Relaxed structures: ScNbN2

Superlattices of ScNbN2 and ScTaN2 were built with (0001) interfaces. Each has n planes of Nb and then n of Ta, and n was varied. Indices refer to the conventional cell of the ordered crystal (R3m). Each stands free: its atoms and lattice relaxed, so the two kinds of layer share one in-plane lattice. The two pure crystals are given unstrained, in the same structure.

ScNbN2 (R3m), relaxed in PBEsol:
{"group": "R3m", "cell": {"a": 3.038, "c": 16.135}, "sites": [["N", "3a", 0, 0, 0.4234], ["N", "3a", 0, 0, 0.5891], ["Nb", "3a", 0, 0, 0.1745], ["Sc", "3a", 0, 0, 0]]}

ScNbN2 (R3m), relaxed in HSE06:
{"group": "R3m", "cell": {"a": 3.043, "c": 16.173}, "sites": [["N", "3a", 0, 0, 0.4231], ["N", "3a", 0, 0, 0.5896], ["Nb", "3a", 0, 0, 0.1742], ["Sc", "3a", 0, 0, 0.0002]]}

Sc2TaNbN4 (R3m), 1 + 1 superlattice, relaxed in PBEsol:
{"group": "R3m", "cell": {"a": 3.035, "c": 32.296}, "sites": [["N", "3a", 0, 0, 0.2056], ["N", "3a", 0, 0, 0.288], ["N", "3a", 0, 0, 0.7055], ["N", "3a", 0, 0, 0.7883], ["Nb", "3a", 0, 0, 0.4128], ["Sc", "3a", 0, 0, 0.0002], ["Sc", "3a", 0, 0, 0.5], ["Ta", "3a", 0, 0, 0.9127]]}

Sc2TaNbN4 (R3m), 1 + 1 superlattice, relaxed in HSE06:
{"group": "R3m", "cell": {"a": 3.041, "c": 32.38}, "sites": [["N", "3a", 0, 0, 0.2116], ["N", "3a", 0, 0, 0.2947], ["N", "3a", 0, 0, 0.7117], ["N", "3a", 0, 0, 0.7948], ["Nb", "3a", 0, 0, 0.5871], ["Sc", "3a", 0, 0, 0.5001], ["Sc", "3a", 0, 0, 0.9999], ["Ta", "3a", 0, 0, 0.0872]]}

Sc2TaNbN4 (R3m), 2 + 2 superlattice, relaxed in r2SCAN:
{"group": "R3m", "cell": {"a": 3.052, "c": 65.009}, "sites": [["N", "3a", 0, 0, 0.1059], ["N", "3a", 0, 0, 0.1473], ["N", "3a", 0, 0, 0.3559], ["N", "3a", 0, 0, 0.3973], ["N", "3a", 0, 0, 0.6057], ["N", "3a", 0, 0, 0.6474], ["N", "3a", 0, 0, 0.8557], ["N", "3a", 0, 0, 0.8974], ["Nb", "3a", 0, 0, 0.2935], ["Nb", "3a", 0, 0, 0.5435], ["Sc", "3a", 0, 0, 0], ["Sc", "3a", 0, 0, 0.25], ["Sc", "3a", 0, 0, 0.5], ["Sc", "3a", 0, 0, 0.75], ["Ta", "3a", 0, 0, 0.0436], ["Ta", "3a", 0, 0, 0.7936]]}

Sc2TaNbN4 (R3m), 2 + 2 superlattice, relaxed in PBEsol:
{"group": "R3m", "cell": {"a": 3.035, "c": 64.593}, "sites": [["N", "3a", 0, 0, 0.106], ["N", "3a", 0, 0, 0.1472], ["N", "3a", 0, 0, 0.356], ["N", "3a", 0, 0, 0.3972], ["N", "3a", 0, 0, 0.6058], ["N", "3a", 0, 0, 0.6472], ["N", "3a", 0, 0, 0.8559], ["N", "3a", 0, 0, 0.8973], ["Nb", "3a", 0, 0, 0.2936], ["Nb", "3a", 0, 0, 0.5436], ["Sc", "3a", 0, 0, 0.25], ["Sc", "3a", 0, 0, 0.5], ["Sc", "3a", 0, 0, 0.7499], ["Sc", "3a", 0, 0, 0.9999], ["Ta", "3a", 0, 0, 0.0437], ["Ta", "3a", 0, 0, 0.7937]]}

Sc2TaNbN4 (R3m), 2 + 2 superlattice, relaxed in HSE06:
{"group": "R3m", "cell": {"a": 3.041, "c": 64.76}, "sites": [["N", "3a", 0, 0, 0.1059], ["N", "3a", 0, 0, 0.1474], ["N", "3a", 0, 0, 0.3558], ["N", "3a", 0, 0, 0.3974], ["N", "3a", 0, 0, 0.6058], ["N", "3a", 0, 0, 0.6473], ["N", "3a", 0, 0, 0.8558], ["N", "3a", 0, 0, 0.8974], ["Nb", "3a", 0, 0, 0.2935], ["Nb", "3a", 0, 0, 0.5436], ["Sc", "3a", 0, 0, 0.25], ["Sc", "3a", 0, 0, 0.5001], ["Sc", "3a", 0, 0, 0.75], ["Sc", "3a", 0, 0, 0.9999], ["Ta", "3a", 0, 0, 0.0436], ["Ta", "3a", 0, 0, 0.7936]]}

Sc2TaNbN4 (P3m1), 3 + 3 superlattice, relaxed in r2SCAN:
{"group": "P3m1", "cell": {"a": 3.052, "c": 32.505}, "sites": [["N", "1a", 0, 0, 0.2052], ["N", "1a", 0, 0, 0.2886], ["N", "1a", 0, 0, 0.7054], ["N", "1a", 0, 0, 0.7882], ["N", "1b", "1/3", "2/3", 0.3719], ["N", "1b", "1/3", "2/3", 0.4553], ["N", "1b", "1/3", "2/3", 0.872], ["N", "1b", "1/3", "2/3", 0.9548], ["N", "1c", "2/3", "1/3", 0.0385], ["N", "1c", "2/3", "1/3", 0.1219], ["N", "1c", "2/3", "1/3", 0.5387], ["N", "1c", "2/3", "1/3", 0.6216], ["Nb", "1a", 0, 0, 0.413], ["Nb", "1b", "1/3", "2/3", 0.0796], ["Nb", "1c", "2/3", "1/3", 0.2463], ["Sc", "1a", 0, 0, 0.5], ["Sc", "1a", 0, 0, 0], ["Sc", "1b", "1/3", "2/3", 0.1666], ["Sc", "1b", "1/3", "2/3", 0.6667], ["Sc", "1c", "2/3", "1/3", 0.3333], ["Sc", "1c", "2/3", "1/3", 0.8333], ["Ta", "1a", 0, 0, 0.9127], ["Ta", "1b", "1/3", "2/3", 0.5795], ["Ta", "1c", "2/3", "1/3", 0.7461]]}

Sc2TaNbN4 (P3m1), 3 + 3 superlattice, relaxed in PBEsol:
{"group": "P3m1", "cell": {"a": 3.035, "c": 32.296}, "sites": [["N", "1a", 0, 0, 0.2055], ["N", "1a", 0, 0, 0.2883], ["N", "1a", 0, 0, 0.7056], ["N", "1a", 0, 0, 0.788], ["N", "1b", "1/3", "2/3", 0.3721], ["N", "1b", "1/3", "2/3", 0.4549], ["N", "1b", "1/3", "2/3", 0.8723], ["N", "1b", "1/3", "2/3", 0.9547], ["N", "1c", "2/3", "1/3", 0.0389], ["N", "1c", "2/3", "1/3", 0.1217], ["N", "1c", "2/3", "1/3", 0.5388], ["N", "1c", "2/3", "1/3", 0.6213], ["Nb", "1a", 0, 0, 0.4127], ["Nb", "1b", "1/3", "2/3", 0.0795], ["Nb", "1c", "2/3", "1/3", 0.2461], ["Sc", "1a", 0, 0, 0.0002], ["Sc", "1a", 0, 0, 0.5], ["Sc", "1b", "1/3", "2/3", 0.1668], ["Sc", "1b", "1/3", "2/3", 0.6668], ["Sc", "1c", "2/3", "1/3", 0.3334], ["Sc", "1c", "2/3", "1/3", 0.8335], ["Ta", "1a", 0, 0, 0.9127], ["Ta", "1b", "1/3", "2/3", 0.5793], ["Ta", "1c", "2/3", "1/3", 0.746]]}

Sc2TaNbN4 (P3m1), 3 + 3 superlattice, relaxed in HSE06:
{"group": "P3m1", "cell": {"a": 3.041, "c": 32.38}, "sites": [["N", "1a", 0, 0, 0.2053], ["N", "1a", 0, 0, 0.2884], ["N", "1a", 0, 0, 0.7052], ["N", "1a", 0, 0, 0.7883], ["N", "1b", "1/3", "2/3", 0.3718], ["N", "1b", "1/3", "2/3", 0.4549], ["N", "1b", "1/3", "2/3", 0.872], ["N", "1b", "1/3", "2/3", 0.9551], ["N", "1c", "2/3", "1/3", 0.0387], ["N", "1c", "2/3", "1/3", 0.1219], ["N", "1c", "2/3", "1/3", 0.5384], ["N", "1c", "2/3", "1/3", 0.6215], ["Nb", "1a", 0, 0, 0.4128], ["Nb", "1b", "1/3", "2/3", 0.0797], ["Nb", "1c", "2/3", "1/3", 0.2463], ["Sc", "1a", 0, 0, 0.0003], ["Sc", "1a", 0, 0, 0.4998], ["Sc", "1b", "1/3", "2/3", 0.1667], ["Sc", "1b", "1/3", "2/3", 0.6666], ["Sc", "1c", "2/3", "1/3", 0.3333], ["Sc", "1c", "2/3", "1/3", 0.8334], ["Ta", "1a", 0, 0, 0.9129], ["Ta", "1b", "1/3", "2/3", 0.5793], ["Ta", "1c", "2/3", "1/3", 0.7461]]}

ScTaN2 (R3m), relaxed in r2SCAN:
{"group": "R3m", "cell": {"a": 3.047, "c": 16.259}, "sites": [["N", "3a", 0, 0, 0.4236], ["N", "3a", 0, 0, 0.5893], ["Sc", "3a", 0, 0, 0.9998], ["Ta", "3a", 0, 0, 0.1744]]}

ScTaN2 (R3m), relaxed in HSE06:
{"group": "R3m", "cell": {"a": 3.038, "c": 16.207}, "sites": [["N", "3a", 0, 0, 0.4235], ["N", "3a", 0, 0, 0.5895], ["Sc", "3a", 0, 0, 0.9997], ["Ta", "3a", 0, 0, 0.1743]]}
